Relaxed structures: Hf3ZrS6Se2

One point defect at a time was put into Hf3ZrS6Se2: S vacancy (site 5 of 6); Zr-on-Hf antisite (site 3 of 3). The perfect cell has 36 atoms. Its lattice was held, and the atoms relaxed.

Hf3ZrS6Se2 (P3m1), relaxed in r2SCAN+D3(BJ):
{"group": "P3m1", "cell": {"a": 3.669, "c": 23.824}, "sites": [["Hf", "1a", 0, 0, 0.0034], ["Hf", "1a", 0, 0, 0.5023], ["Hf", "1a", 0, 0, 0.7477], ["S", "1b", "1/3", "2/3", 0.0619], ["S", "1b", "1/3", "2/3", 0.5618], ["S", "1b", "1/3", "2/3", 0.8073], ["S", "1c", "2/3", "1/3", 0.187], ["S", "1c", "2/3", "1/3", 0.4428], ["S", "1c", "2/3", "1/3", 0.6882], ["Se", "1b", "1/3", "2/3", 0.3153], ["Se", "1c", "2/3", "1/3", 0.9357], ["Zr", "1a", 0, 0, 0.2465]]}

Hf3ZrS6Se2 (P3m1), relaxed in rVV10:
{"group": "P3m1", "cell": {"a": 3.707, "c": 23.751}, "sites": [["Hf", "1a", 0, 0, 0.0035], ["Hf", "1a", 0, 0, 0.5026], ["Hf", "1a", 0, 0, 0.7475], ["S", "1b", "1/3", "2/3", 0.0628], ["S", "1b", "1/3", "2/3", 0.5631], ["S", "1b", "1/3", "2/3", 0.8081], ["S", "1c", "2/3", "1/3", 0.1862], ["S", "1c", "2/3", "1/3", 0.4421], ["S", "1c", "2/3", "1/3", 0.687], ["Se", "1b", "1/3", "2/3", 0.3168], ["Se", "1c", "2/3", "1/3", 0.9341], ["Zr", "1a", 0, 0, 0.2462]]}

A neutral S vacancy (site 5 of 6) in Hf3ZrS6Se2 (P3m1), 36-atom cell, spin-polarized, relaxed in r2SCAN+D3(BJ):
{"group": "P31m", "cell": {"a": 6.355, "c": 23.824}, "sites": [["Hf", "3c", 0, 0.6167, 0.9997], ["Hf", "3c", 0, 0.6664, 0.2517], ["Hf", "3c", 0, 0.6667, 0.4977], ["S", "1a", 0, 0, 0.1921], ["S", "1a", 0, 0, 0.4381], ["S", "2b", "1/3", "2/3", 0.1916], ["S", "2b", "1/3", "2/3", 0.4381], ["S", "2b", "1/3", "2/3", 0.9355], ["S", "3c", 0, 0.3327, 0.8141], ["S", "3c", 0, 0.3333, 0.5572], ["S", "3c", 0, 0.3334, 0.3111], ["Se", "1a", 0, 0, 0.6853], ["Se", "2b", "1/3", "2/3", 0.6853], ["Se", "3c", 0, 0.3048, 0.0633], ["Zr", "3c", 0, 0.6666, 0.754]]}

A neutral S vacancy (site 5 of 6) in Hf3ZrS6Se2 (P3m1), 36-atom cell, spin-polarized, relaxed in rVV10:
{"group": "P31m", "cell": {"a": 6.421, "c": 23.751}, "sites": [["Hf", "3c", 0, 0.6172, 0.9994], ["Hf", "3c", 0, 0.6663, 0.252], ["Hf", "3c", 0, 0.6667, 0.4974], ["S", "1a", 0, 0, 0.1912], ["S", "1a", 0, 0, 0.4368], ["S", "2b", "1/3", "2/3", 0.1906], ["S", "2b", "1/3", "2/3", 0.4368], ["S", "2b", "1/3", "2/3", 0.9343], ["S", "3c", 0, 0.3325, 0.8151], ["S", "3c", 0, 0.3333, 0.558], ["S", "3c", 0, 0.3334, 0.3122], ["Se", "1a", 0, 0, 0.684], ["Se", "2b", "1/3", "2/3", 0.684], ["Se", "3c", 0, 0.3056, 0.0648], ["Zr", "3c", 0, 0.6666, 0.7543]]}

A neutral Zr-on-Hf antisite (site 3 of 3) in Hf3ZrS6Se2 (P3m1), 36-atom cell, relaxed in r2SCAN+D3(BJ):
{"group": "P31m", "cell": {"a": 6.355, "c": 23.824}, "sites": [["Hf", "1a", 0, 0, 0.2523], ["Hf", "1a", 0, 0, 0.9966], ["Hf", "2b", "1/3", "2/3", 0.2523], ["Hf", "2b", "1/3", "2/3", 0.4977], ["Hf", "2b", "1/3", "2/3", 0.9966], ["S", "3c", 0, 0.3333, 0.9381], ["S", "3c", 0, 0.3333, 0.1927], ["S", "3c", 0, 0.3361, 0.4379], ["S", "3c", 0, 0.6638, 0.5576], ["S", "3c", 0, 0.6666, 0.8129], ["S", "3c", 0, 0.6667, 0.3118], ["Se", "3c", 0, 0.3333, 0.6846], ["Se", "3c", 0, 0.6667, 0.0643], ["Zr", "1a", 0, 0, 0.4978], ["Zr", "1a", 0, 0, 0.7535], ["Zr", "2b", "1/3", "2/3", 0.7535]]}

A neutral Zr-on-Hf antisite (site 3 of 3) in Hf3ZrS6Se2 (P3m1), 36-atom cell, relaxed in rVV10:
{"group": "P31m", "cell": {"a": 6.421, "c": 23.751}, "sites": [["Hf", "1a", 0, 0, 0.2525], ["Hf", "1a", 0, 0, 0.9965], ["Hf", "2b", "1/3", "2/3", 0.2525], ["Hf", "2b", "1/3", "2/3", 0.4974], ["Hf", "2b", "1/3", "2/3", 0.9965], ["S", "3c", 0, 0.3333, 0.9372], ["S", "3c", 0, 0.3333, 0.1919], ["S", "3c", 0, 0.3358, 0.4366], ["S", "3c", 0, 0.6642, 0.5582], ["S", "3c", 0, 0.6667, 0.8138], ["S", "3c", 0, 0.6667, 0.313], ["Se", "3c", 0, 0.3333, 0.6832], ["Se", "3c", 0, 0.6667, 0.0659], ["Zr", "1a", 0, 0, 0.4974], ["Zr", "1a", 0, 0, 0.7538], ["Zr", "2b", "1/3", "2/3", 0.7538]]}
